Computed properties of TaPdNi2 (P4/mmm)

This crystal was built from TaCoNi2 (P4/mmm) by replacing Co by Fe, then replacing Fe by Pd.

Method
VASP relaxed the cell in PBEsol, with PBE PAW potentials (Ni, Pd, Ta_pv), a 500 eV cutoff, Gaussian smearing of 0.1 eV. That geometry also served for the hybrid HSE06 (our DFT code). A copy was also relaxed with the machine-learned potential PET-OMat-S.

Computing times, on virtual CPUs of a shared AMD EPYC server
Method | k-points | One run
PBEsol (VASP) | 10×10×9 | not given
MS1 (VASP) | 10×10×9 | not given
r2SCAN (our DFT code) | 10×10×9 | 25 s on 1 CPU
HSE06 (our DFT code) | 8×8×7 | 95 s on 2 CPUs
RPA@PBEsol (VASP) | n/a | not given
PET-OMat-S | n/a | 1.2 s on 1 CPU
PBEsol+DMFT (w2dynamics) | 20×16×16 | not given
One run is the wall time to compute the 4-atom cell from scratch, at fixed geometry with those k-points, plus any analysis of its bands, orbitals and charges, which differs between methods. The RPA's time for a cell covers about twenty starts of its program, on the primitive cell and several k-meshes, which count as one run. DMFT's k-points and times are for primitive cells, which can have fewer atoms, and one run covers its bands and all the iterations of its loop.

A machine-learned potential finds that this structure, once disturbed, distorts and gains at least 20 meV per atom. The properties listed below are for a state with no moment on Ni. HSE06 tends to make a metal's bands too wide and its moments too large, so a GGA is often nearer to measurement. The density of states is a broadened average over interpolated bands, and can be 20% or more from the value at the Fermi level itself.

Structure
data_TaPdNi2
_symmetry_space_group_name_H-M 'P4/mmm'
_symmetry_Int_Tables_number 123
_cell_length_a 3.888
_cell_length_b 3.888
_cell_length_c 3.451
_cell_angle_alpha 90
_cell_angle_beta 90
_cell_angle_gamma 90
loop_
_atom_site_label
_atom_site_fract_x
_atom_site_fract_y
_atom_site_fract_z
Pd1 0.5 0.5 0
Ni1 0 0.5 0.5
Ta1 0 0 0

Stability
At 0 K, PBEsol in our DFT code finds no imaginary vibration at the zone centre, though r2SCAN in our DFT code finds almost no stiffness against one strain. The RPA's numerical error is about 5 meV per atom in a crystal with a clear gap and 15 in one without (40 in a magnetic metal), or at times three times that, so it doesn't resolve smaller differences. Its formation energies count from magnetic elements whose own energies can be 0.1 to 0.2 eV per atom off. In RPA@PBEsol (VASP), at the PBEsol geometry and so with some strain energy, this crystal's formation energy from the elements is −0.210 eV/atom.

Properties
Property | PBEsol | HSE06 | PET-OMat-S
Formation energy (eV/atom) | −0.239 | n/a | −0.225
Volume per atom (Å³) | 13.04 | n/a | 13.53
Bulk modulus (GPa) | n/a | n/a | 199
Density of states at E_F (states/eV per atom) | 1.25 | 0.82 | n/a

It has no band gap in PBEsol, and the states at the Fermi level are mainly Ni d and Ta d. It has none in HSE06 either. The force field EAM has no result, as it relaxes the crystal to another structure. Dynamical mean-field theory (PBEsol+DMFT in w2dynamics; U = 8.5 eV and J = 0.93 eV on Ni d; U = 5.1 eV and J = 0.7 eV on Pd d) describes the paramagnet at 600 K. Such results depend on U and J. The paramagnet is a Fermi liquid. It has a mass enhancement of 1.1 and no large unscreened d moment.